Monoclinic Ni2PtB3 from first principles

This crystal was modelled from PtB (R-3m) by replacing 66.7% of the Pt by Ni in an ordered pattern.

We optimised the atoms and lattice with plane-wave r2SCAN in our DFT code, keeping the symmetry. For comparison we relaxed it with PBEsol (our DFT code) and the machine-learned potential PET-OMat-S.

Computing times, on virtual CPUs of a shared AMD EPYC server
Method | k-points | One run
r2SCAN (our DFT code) | 7×7×5 | 72 s on 1 CPU
r2SCAN (VASP) | 7×7×5 | not given
PBEsol (our DFT code) | 7×7×5 | 55 s on 1 CPU
OFR2 (VASP) | 7×7×5 | not given
r2SCAN+rVV10 (our DFT code) | 7×7×5 | 45 s on 1 CPU
PET-OMat-S | n/a | under 1 s on 1 CPU
PBEsol+DMFT (w2dynamics) | 8×8×6 | not given
One run is the wall time to compute the 12-atom cell from scratch, at fixed geometry with those k-points, plus any analysis of its bands, orbitals and charges, which differs between methods. DMFT's k-points and times are for primitive cells, which can have fewer atoms, and one run covers its bands and all the iterations of its loop.

The properties listed below are for a state with no moment on Ni. The density of states is a broadened average over interpolated bands, and can be 20% or more from the value at the Fermi level itself.

Property | Method and value
Formation energy (eV/atom) | r2SCAN gives −0.135, PBEsol gives −0.157, PET-OMat-S gives −0.101
Volume per atom (Å³) | r2SCAN gives 9.67, PBEsol gives 9.53, PET-OMat-S gives 9.85
Bulk modulus (GPa) | PBEsol gives 214, PET-OMat-S gives 185
Density of states within 0.4 eV of E_F (states/eV per atom) | r2SCAN gives 0.23, PBEsol gives 0.27

It has no band gap in r2SCAN. LDA in the program VASP has no result, as it relaxes the crystal to another structure. The hybrid HISS in our DFT code has no result, as it relaxes the crystal to another structure. Dynamical mean-field theory (PBEsol+DMFT in w2dynamics; U = 8.5 eV and J = 0.93 eV on Ni d) describes the paramagnet at 600 K. Such results depend on U and J. The paramagnet is a Fermi liquid. It has a mass enhancement of 1.1 and no large unscreened d moment.

At 0 K, r2SCAN finds no imaginary vibration at the zone centre. Its r2SCAN energy of mixing from PtB and NiB in the R-3m structure is −14 meV/atom.

The crystal is monoclinic (C2/m). Its primitive cell in extended XYZ format, in Å:
12
Lattice="-0.0162 4.9351 -0.0821 4.2496 2.4535 -0.1643 -1.2638 -0.7297 -5.4747" pbc="T T T"
B 1.553 0.937 -5.174
B 2.999 3.339 -5.256
B 0.2 3.412 -5.128
B -0.069 3.256 -0.511
B 1.398 0.847 -0.465
B 2.844 3.25 -0.547
Pt 1.348 4.074 -1.829
Pt 3.033 5.047 -3.974
Ni 2.777 1.612 -1.71
Ni -0.054 1.609 -1.628
Ni 0.201 0.124 -3.929
Ni 1.62 2.575 -4.011